Relaxed structures: TiC

In TiC, one Ti atom in 16 was replaced by Hf, Ta or Bi. All runs used one cell of 32 atoms, in which the atoms and the lattice relaxed.

Hf substituting for Ti in TiC (Fm-3m), 1 in 16, relaxed in PBEsol (Quantum ESPRESSO):
{"group": "Im-3m", "cell": {"a": 8.634}, "sites": [["C", "8c", 0.25, 0.25, 0.25], ["C", "12d", 0, 0.25, 0.5], ["C", "12e", 0, 0, 0.2556], ["Hf", "2a", 0, 0, 0], ["Ti", "6b", 0, 0, 0.5], ["Ti", "24h", 0, 0.2512, 0.2512]]}

Ta substituting for Ti in TiC (Fm-3m), 1 in 16, relaxed in PBEsol (Quantum ESPRESSO):
{"group": "Im-3m", "cell": {"a": 8.609}, "sites": [["C", "8c", 0.25, 0.25, 0.25], ["C", "12d", 0, 0.25, 0.5], ["C", "12e", 0, 0, 0.2518], ["Ta", "2a", 0, 0, 0], ["Ti", "6b", 0, 0, 0.5], ["Ti", "24h", 0, 0.2509, 0.2509]]}

Bi substituting for Ti in TiC (Fm-3m), 1 in 16, relaxed in PBEsol (Quantum ESPRESSO):
{"group": "Im-3m", "cell": {"a": 8.692}, "sites": [["Bi", "2a", 0, 0, 0], ["C", "8c", 0.25, 0.25, 0.25], ["C", "12d", 0, 0.25, 0.5], ["C", "12e", 0, 0, 0.263], ["Ti", "6b", 0, 0, 0.5], ["Ti", "24h", 0, 0.2528, 0.2528]]}
